Relaxed structures: Fe2Ti3O8

In Fe2Ti3O8, a fraction x of the Fe atoms was replaced by Mn. Every composition used one cell of 13 atoms with 2 of these sites, and the atoms and the lattice relaxed.

MnFeTi3O8 (Cm), spin-polarized, not the ground state, relaxed in PBEsol (Quantum ESPRESSO):
{"group": "Cm", "cell": {"a": 10.33, "b": 5.913, "c": 4.934, "beta": 111.44}, "sites": [["Fe", "2a", 0.2254, 0.5, 0.1597], ["Mn", "2a", 0.2801, 0, 0.8423], ["O", "2a", 0.1058, 0.5, 0.4086], ["O", "2a", 0.108, 0, 0.4203], ["O", "2a", 0.3915, 0.5, 0.5798], ["O", "2a", 0.3951, 0, 0.5783], ["O", "4b", 0.1143, 0.2318, 0.9132], ["O", "4b", 0.3816, 0.2777, 0.0945], ["Ti", "2a", 0.0007, 0, 0.998], ["Ti", "4b", 0.0008, 0.2668, 0.4988]]}

Mn2Ti3O8 (C2/m), spin-polarized, not the ground state, relaxed in PBEsol (Quantum ESPRESSO):
{"group": "C2/m", "cell": {"a": 10.446, "b": 5.933, "c": 4.957, "beta": 111.63}, "sites": [["Mn", "4i", 0.2201, 0.5, 0.1581], ["O", "4i", 0.1055, 0.5, 0.4244], ["O", "4i", 0.1067, 0, 0.4184], ["O", "8j", 0.1139, 0.2264, 0.9074], ["Ti", "2a", 0, 0, 0], ["Ti", "4h", 0, 0.2665, 0.5]]}
